Relaxed structures: CoAl

In CoAl, one Al atom in 16 was replaced by Zn, Ge or Pb. All runs used one cell of 32 atoms, in which the atoms and the lattice relaxed.

CoAl (Pm-3m), relaxed in BEEF-vdW (VASP):
{"group": "Pm-3m", "cell": {"a": 2.856}, "sites": [["Al", "1b", 0.5, 0.5, 0.5], ["Co", "1a", 0, 0, 0]]}

CoAl (Pm-3m), relaxed in r2SCAN+SOC (our DFT code):
{"group": "Pm-3m", "cell": {"a": 2.823}, "sites": [["Al", "1b", 0.5, 0.5, 0.5], ["Co", "1a", 0, 0, 0]]}

CoAl (Pm-3m), relaxed in HISS (our DFT code):
{"group": "Pm-3m", "cell": {"a": 2.792}, "sites": [["Al", "1b", 0.5, 0.5, 0.5], ["Co", "1a", 0, 0, 0]]}

Zn substituting for Al in CoAl (Pm-3m), 1 in 16, relaxed in r2SCAN (our DFT code):
{"group": "Fm-3m", "cell": {"a": 11.294}, "sites": [["Al", "4b", 0, 0, 0.5], ["Al", "8c", 0.25, 0.25, 0.25], ["Al", "24d", 0, 0.25, 0.25], ["Al", "24e", 0, 0, 0.2492], ["Co", "32f", 0.1248, 0.1248, 0.3752], ["Co", "32f", 0.1258, 0.1258, 0.1258], ["Zn", "4a", 0, 0, 0]]}

Zn substituting for Al in CoAl (Pm-3m), 1 in 16, relaxed in PBEsol (our DFT code):
{"group": "Fm-3m", "cell": {"a": 11.29}, "sites": [["Al", "4b", 0, 0, 0.5], ["Al", "8c", 0.25, 0.25, 0.25], ["Al", "24d", 0, 0.25, 0.25], ["Al", "24e", 0, 0, 0.2492], ["Co", "32f", 0.1248, 0.1248, 0.3752], ["Co", "32f", 0.1257, 0.1257, 0.1257], ["Zn", "4a", 0, 0, 0]]}

Zn substituting for Al in CoAl (Pm-3m), 1 in 16, relaxed in BEEF-vdW (VASP):
{"group": "Fm-3m", "cell": {"a": 11.429}, "sites": [["Al", "4b", 0, 0, 0.5], ["Al", "8c", 0.25, 0.25, 0.25], ["Al", "24d", 0, 0.25, 0.25], ["Al", "24e", 0, 0, 0.2493], ["Co", "32f", 0.1248, 0.1248, 0.3752], ["Co", "32f", 0.126, 0.126, 0.126], ["Zn", "4a", 0, 0, 0]]}

Zn substituting for Al in CoAl (Pm-3m), 1 in 16, relaxed in r2SCAN+SOC (our DFT code):
{"group": "Fm-3m", "cell": {"a": 11.294}, "sites": [["Al", "4b", 0, 0, 0.5], ["Al", "8c", 0.25, 0.25, 0.25], ["Al", "24d", 0, 0.25, 0.25], ["Al", "24e", 0, 0, 0.2492], ["Co", "32f", 0.1248, 0.1248, 0.3752], ["Co", "32f", 0.1258, 0.1258, 0.1258], ["Zn", "4a", 0, 0, 0]]}

Zn substituting for Al in CoAl (Pm-3m), 1 in 16, relaxed in HSE06 (our DFT code):
{"group": "Fm-3m", "cell": {"a": 11.246}, "sites": [["Al", "4b", 0, 0, 0.5], ["Al", "8c", 0.25, 0.25, 0.25], ["Al", "24d", 0, 0.25, 0.25], ["Al", "24e", 0, 0, 0.2488], ["Co", "32f", 0.1248, 0.1248, 0.3752], ["Co", "32f", 0.1264, 0.1264, 0.1264], ["Zn", "4a", 0, 0, 0]]}

Zn substituting for Al in CoAl (Pm-3m), 1 in 16, relaxed in HISS (our DFT code):
{"group": "Fm-3m", "cell": {"a": 11.175}, "sites": [["Al", "4b", 0, 0, 0.5], ["Al", "8c", 0.25, 0.25, 0.25], ["Al", "24d", 0, 0.25, 0.25], ["Al", "24e", 0, 0, 0.2488], ["Co", "32f", 0.1248, 0.1248, 0.3752], ["Co", "32f", 0.1264, 0.1264, 0.1264], ["Zn", "4a", 0, 0, 0]]}

Ge substituting for Al in CoAl (Pm-3m), 1 in 16, relaxed in r2SCAN (our DFT code):
{"group": "Fm-3m", "cell": {"a": 11.298}, "sites": [["Al", "4b", 0, 0, 0.5], ["Al", "8c", 0.25, 0.25, 0.25], ["Al", "24d", 0, 0.25, 0.25], ["Al", "24e", 0, 0, 0.2524], ["Co", "32f", 0.1239, 0.1239, 0.1239], ["Co", "32f", 0.1252, 0.1252, 0.3748], ["Ge", "4a", 0, 0, 0]]}

Ge substituting for Al in CoAl (Pm-3m), 1 in 16, relaxed in PBEsol (our DFT code):
{"group": "Fm-3m", "cell": {"a": 11.296}, "sites": [["Al", "4b", 0, 0, 0.5], ["Al", "8c", 0.25, 0.25, 0.25], ["Al", "24d", 0, 0.25, 0.25], ["Al", "24e", 0, 0, 0.2525], ["Co", "32f", 0.1237, 0.1237, 0.1237], ["Co", "32f", 0.1253, 0.1253, 0.3747], ["Ge", "4a", 0, 0, 0]]}

Ge substituting for Al in CoAl (Pm-3m), 1 in 16, relaxed in BEEF-vdW (VASP):
{"group": "Fm-3m", "cell": {"a": 11.43}, "sites": [["Al", "4b", 0, 0, 0.5], ["Al", "8c", 0.25, 0.25, 0.25], ["Al", "24d", 0, 0.25, 0.25], ["Al", "24e", 0, 0, 0.2526], ["Co", "32f", 0.1239, 0.1239, 0.1239], ["Co", "32f", 0.1253, 0.1253, 0.3747], ["Ge", "4a", 0, 0, 0]]}

Ge substituting for Al in CoAl (Pm-3m), 1 in 16, relaxed in r2SCAN+SOC (our DFT code):
{"group": "Fm-3m", "cell": {"a": 11.298}, "sites": [["Al", "4b", 0, 0, 0.5], ["Al", "8c", 0.25, 0.25, 0.25], ["Al", "24d", 0, 0.25, 0.25], ["Al", "24e", 0, 0, 0.2524], ["Co", "32f", 0.1239, 0.1239, 0.1239], ["Co", "32f", 0.1252, 0.1252, 0.3748], ["Ge", "4a", 0, 0, 0]]}

Ge substituting for Al in CoAl (Pm-3m), 1 in 16, relaxed in HSE06 (our DFT code):
{"group": "Fm-3m", "cell": {"a": 11.242}, "sites": [["Al", "4b", 0, 0, 0.5], ["Al", "8c", 0.25, 0.25, 0.25], ["Al", "24d", 0, 0.25, 0.25], ["Al", "24e", 0, 0, 0.2523], ["Co", "32f", 0.1241, 0.1241, 0.1241], ["Co", "32f", 0.1251, 0.1251, 0.3749], ["Ge", "4a", 0, 0, 0]]}

Ge substituting for Al in CoAl (Pm-3m), 1 in 16, relaxed in HISS (our DFT code):
{"group": "Fm-3m", "cell": {"a": 11.169}, "sites": [["Al", "4b", 0, 0, 0.5], ["Al", "8c", 0.25, 0.25, 0.25], ["Al", "24d", 0, 0.25, 0.25], ["Al", "24e", 0, 0, 0.2522], ["Co", "32f", 0.1241, 0.1241, 0.1241], ["Co", "32f", 0.1251, 0.1251, 0.3749], ["Ge", "4a", 0, 0, 0]]}

Pb substituting for Al in CoAl (Pm-3m), 1 in 16, relaxed in r2SCAN (our DFT code):
{"group": "Fm-3m", "cell": {"a": 11.408}, "sites": [["Al", "4b", 0, 0, 0.5], ["Al", "8c", 0.25, 0.25, 0.25], ["Al", "24d", 0, 0.25, 0.25], ["Al", "24e", 0, 0, 0.2557], ["Co", "32f", 0.1251, 0.1251, 0.3749], ["Co", "32f", 0.1284, 0.1284, 0.1284], ["Pb", "4a", 0, 0, 0]]}

Pb substituting for Al in CoAl (Pm-3m), 1 in 16, relaxed in PBEsol (our DFT code):
{"group": "Fm-3m", "cell": {"a": 11.403}, "sites": [["Al", "4b", 0, 0, 0.5], ["Al", "8c", 0.25, 0.25, 0.25], ["Al", "24d", 0, 0.25, 0.25], ["Al", "24e", 0, 0, 0.2556], ["Co", "32f", 0.1252, 0.1252, 0.3748], ["Co", "32f", 0.1283, 0.1283, 0.1283], ["Pb", "4a", 0, 0, 0]]}

Pb substituting for Al in CoAl (Pm-3m), 1 in 16, relaxed in BEEF-vdW (VASP):
{"group": "Fm-3m", "cell": {"a": 11.543}, "sites": [["Al", "4b", 0, 0, 0.5], ["Al", "8c", 0.25, 0.25, 0.25], ["Al", "24d", 0, 0.25, 0.25], ["Al", "24e", 0, 0, 0.2557], ["Co", "32f", 0.1251, 0.1251, 0.3749], ["Co", "32f", 0.1286, 0.1286, 0.1286], ["Pb", "4a", 0, 0, 0]]}

Pb substituting for Al in CoAl (Pm-3m), 1 in 16, relaxed in r2SCAN+SOC (our DFT code):
{"group": "Fm-3m", "cell": {"a": 11.406}, "sites": [["Al", "4b", 0, 0, 0.5], ["Al", "8c", 0.25, 0.25, 0.25], ["Al", "24d", 0, 0.25, 0.25], ["Al", "24e", 0, 0, 0.2557], ["Co", "32f", 0.1251, 0.1251, 0.3749], ["Co", "32f", 0.1283, 0.1283, 0.1283], ["Pb", "4a", 0, 0, 0]]}

Pb substituting for Al in CoAl (Pm-3m), 1 in 16, relaxed in HSE06 (our DFT code):
{"group": "Fm-3m", "cell": {"a": 11.351}, "sites": [["Al", "4b", 0, 0, 0.5], ["Al", "8c", 0.25, 0.25, 0.25], ["Al", "24d", 0, 0.25, 0.25], ["Al", "24e", 0, 0, 0.2558], ["Co", "32f", 0.125, 0.125, 0.375], ["Co", "32f", 0.1285, 0.1285, 0.1285], ["Pb", "4a", 0, 0, 0]]}

Pb substituting for Al in CoAl (Pm-3m), 1 in 16, relaxed in HISS (our DFT code):
{"group": "Fm-3m", "cell": {"a": 11.278}, "sites": [["Al", "4b", 0, 0, 0.5], ["Al", "8c", 0.25, 0.25, 0.25], ["Al", "24d", 0, 0.25, 0.25], ["Al", "24e", 0, 0, 0.2557], ["Co", "32f", 0.125, 0.125, 0.375], ["Co", "32f", 0.1284, 0.1284, 0.1284], ["Pb", "4a", 0, 0, 0]]}
